Relaxed structures: CaSr3S4

Biaxial strain was applied to CaSr3S4 in the (100) plane. Positive strain is tensile. Indices refer to the conventional cell of the ordered crystal (P4/mmm). On the cubic axes of the simpler crystal in which Sr and Ca aren't told apart, (100) is of the type {110}. The atoms and the rest of the lattice relaxed, so that the only stress is the imposed one.

CaSr3S4 (P4/mmm), relaxed in LDA (SIESTA):
{"group": "P4/mmm", "cell": {"a": 4.138, "c": 11.676}, "sites": [["Ca", "1a", 0, 0, 0], ["S", "1c", 0.5, 0.5, 0], ["S", "1d", 0.5, 0.5, 0.5], ["S", "2g", 0, 0, 0.2432], ["Sr", "1b", 0, 0, 0.5], ["Sr", "2h", 0.5, 0.5, 0.2464]]}

CaSr3S4 (P4/mmm), -1.5% biaxial strain in the (100) plane, relaxed in r2SCAN (our DFT code):
{"group": "Pmmm", "cell": {"a": 4.159, "b": 4.262, "c": 11.734}, "sites": [["Ca", "1a", 0, 0, 0], ["S", "1f", 0.5, 0.5, 0], ["S", "1h", 0.5, 0.5, 0.5], ["S", "2q", 0, 0, 0.2434], ["Sr", "1c", 0, 0, 0.5], ["Sr", "2t", 0.5, 0.5, 0.2466]]}

CaSr3S4 (P4/mmm), -1.5% biaxial strain in the (100) plane, relaxed in PBEsol (our DFT code):
{"group": "Pmmm", "cell": {"a": 4.109, "b": 4.213, "c": 11.595}, "sites": [["Ca", "1a", 0, 0, 0], ["S", "1f", 0.5, 0.5, 0], ["S", "1h", 0.5, 0.5, 0.5], ["S", "2q", 0, 0, 0.2436], ["Sr", "1c", 0, 0, 0.5], ["Sr", "2t", 0.5, 0.5, 0.2467]]}

CaSr3S4 (P4/mmm), -1.5% biaxial strain in the (100) plane, relaxed in r2SCAN+D3(BJ)-ATM (our DFT code):
{"group": "Pmmm", "cell": {"a": 4.139, "b": 4.243, "c": 11.68}, "sites": [["Ca", "1a", 0, 0, 0], ["S", "1f", 0.5, 0.5, 0], ["S", "1h", 0.5, 0.5, 0.5], ["S", "2q", 0, 0, 0.2435], ["Sr", "1c", 0, 0, 0.5], ["Sr", "2t", 0.5, 0.5, 0.2467]]}

CaSr3S4 (P4/mmm), -1.5% biaxial strain in the (100) plane, relaxed in LDA (SIESTA):
{"group": "Pmmm", "cell": {"a": 4.076, "b": 4.181, "c": 11.501}, "sites": [["Ca", "1a", 0, 0, 0], ["S", "1f", 0.5, 0.5, 0], ["S", "1h", 0.5, 0.5, 0.5], ["S", "2q", 0, 0, 0.2434], ["Sr", "1c", 0, 0, 0.5], ["Sr", "2t", 0.5, 0.5, 0.2467]]}

CaSr3S4 (P4/mmm), +1.5% biaxial strain in the (100) plane, relaxed in r2SCAN (our DFT code):
{"group": "Pmmm", "cell": {"a": 4.184, "b": 4.285, "c": 12.092}, "sites": [["Ca", "1a", 0, 0, 0], ["S", "1f", 0.5, 0.5, 0], ["S", "1h", 0.5, 0.5, 0.5], ["S", "2q", 0, 0, 0.2431], ["Sr", "1c", 0, 0, 0.5], ["Sr", "2t", 0.5, 0.5, 0.2458]]}

CaSr3S4 (P4/mmm), +1.5% biaxial strain in the (100) plane, relaxed in PBEsol (our DFT code):
{"group": "Pmmm", "cell": {"a": 4.132, "b": 4.234, "c": 11.948}, "sites": [["Ca", "1a", 0, 0, 0], ["S", "1f", 0.5, 0.5, 0], ["S", "1h", 0.5, 0.5, 0.5], ["S", "2q", 0, 0, 0.2433], ["Sr", "1c", 0, 0, 0.5], ["Sr", "2t", 0.5, 0.5, 0.2459]]}

CaSr3S4 (P4/mmm), +1.5% biaxial strain in the (100) plane, relaxed in r2SCAN+D3(BJ)-ATM (our DFT code):
{"group": "Pmmm", "cell": {"a": 4.164, "b": 4.265, "c": 12.036}, "sites": [["Ca", "1a", 0, 0, 0], ["S", "1f", 0.5, 0.5, 0], ["S", "1h", 0.5, 0.5, 0.5], ["S", "2q", 0, 0, 0.2432], ["Sr", "1c", 0, 0, 0.5], ["Sr", "2t", 0.5, 0.5, 0.2459]]}

CaSr3S4 (P4/mmm), +1.5% biaxial strain in the (100) plane, relaxed in LDA (SIESTA):
{"group": "Pmmm", "cell": {"a": 4.097, "b": 4.2, "c": 11.852}, "sites": [["Ca", "1a", 0, 0, 0], ["S", "1f", 0.5, 0.5, 0], ["S", "1h", 0.5, 0.5, 0.5], ["S", "2q", 0, 0, 0.2431], ["Sr", "1c", 0, 0, 0.5], ["Sr", "2t", 0.5, 0.5, 0.246]]}

CaSr3S4 (P4/mmm), +3% biaxial strain in the (100) plane, relaxed in r2SCAN (our DFT code):
{"group": "Pmmm", "cell": {"a": 4.149, "b": 4.349, "c": 12.27}, "sites": [["Ca", "1a", 0, 0, 0], ["S", "1f", 0.5, 0.5, 0], ["S", "1h", 0.5, 0.5, 0.5], ["S", "2q", 0, 0, 0.2428], ["Sr", "1c", 0, 0, 0.5], ["Sr", "2t", 0.5, 0.5, 0.2453]]}

CaSr3S4 (P4/mmm), +3% biaxial strain in the (100) plane, relaxed in PBEsol (our DFT code):
{"group": "Pmmm", "cell": {"a": 4.096, "b": 4.297, "c": 12.125}, "sites": [["Ca", "1a", 0, 0, 0], ["S", "1f", 0.5, 0.5, 0], ["S", "1h", 0.5, 0.5, 0.5], ["S", "2q", 0, 0, 0.243], ["Sr", "1c", 0, 0, 0.5], ["Sr", "2t", 0.5, 0.5, 0.2454]]}

CaSr3S4 (P4/mmm), +3% biaxial strain in the (100) plane, relaxed in r2SCAN+D3(BJ)-ATM (our DFT code):
{"group": "Pmmm", "cell": {"a": 4.129, "b": 4.328, "c": 12.213}, "sites": [["Ca", "1a", 0, 0, 0], ["S", "1f", 0.5, 0.5, 0], ["S", "1h", 0.5, 0.5, 0.5], ["S", "2q", 0, 0, 0.2429], ["Sr", "1c", 0, 0, 0.5], ["Sr", "2t", 0.5, 0.5, 0.2454]]}

CaSr3S4 (P4/mmm), +3% biaxial strain in the (100) plane, relaxed in LDA (SIESTA):
{"group": "Pmmm", "cell": {"a": 4.06, "b": 4.262, "c": 12.027}, "sites": [["Ca", "1a", 0, 0, 0], ["S", "1f", 0.5, 0.5, 0], ["S", "1h", 0.5, 0.5, 0.5], ["S", "2q", 0, 0, 0.2428], ["Sr", "1c", 0, 0, 0.5], ["Sr", "2t", 0.5, 0.5, 0.2456]]}

CaSr3S4 (P4/mmm), +3% biaxial strain in the (100) plane, other dimensions held, relaxed in r2SCAN (our DFT code):
{"group": "Pmmm", "cell": {"a": 4.222, "b": 4.349, "c": 12.27}, "sites": [["Ca", "1a", 0, 0, 0], ["S", "1f", 0.5, 0.5, 0], ["S", "1h", 0.5, 0.5, 0.5], ["S", "2q", 0, 0, 0.2427], ["Sr", "1c", 0, 0, 0.5], ["Sr", "2t", 0.5, 0.5, 0.2452]]}

CaSr3S4 (P4/mmm), +3% biaxial strain in the (100) plane, other dimensions held, relaxed in PBEsol (our DFT code):
{"group": "Pmmm", "cell": {"a": 4.172, "b": 4.297, "c": 12.125}, "sites": [["Ca", "1a", 0, 0, 0], ["S", "1f", 0.5, 0.5, 0], ["S", "1h", 0.5, 0.5, 0.5], ["S", "2q", 0, 0, 0.2429], ["Sr", "1c", 0, 0, 0.5], ["Sr", "2t", 0.5, 0.5, 0.2453]]}

CaSr3S4 (P4/mmm), +3% biaxial strain in the (100) plane, other dimensions held, relaxed in r2SCAN+D3(BJ)-ATM (our DFT code):
{"group": "Pmmm", "cell": {"a": 4.202, "b": 4.328, "c": 12.213}, "sites": [["Ca", "1a", 0, 0, 0], ["S", "1f", 0.5, 0.5, 0], ["S", "1h", 0.5, 0.5, 0.5], ["S", "2q", 0, 0, 0.2428], ["Sr", "1c", 0, 0, 0.5], ["Sr", "2t", 0.5, 0.5, 0.2454]]}

CaSr3S4 (P4/mmm), +3% biaxial strain in the (100) plane, other dimensions held, relaxed in LDA (SIESTA):
{"group": "Pmmm", "cell": {"a": 4.138, "b": 4.262, "c": 12.027}, "sites": [["Ca", "1a", 0, 0, 0], ["S", "1f", 0.5, 0.5, 0], ["S", "1h", 0.5, 0.5, 0.5], ["S", "2q", 0, 0, 0.2428], ["Sr", "1c", 0, 0, 0.5], ["Sr", "2t", 0.5, 0.5, 0.2455]]}
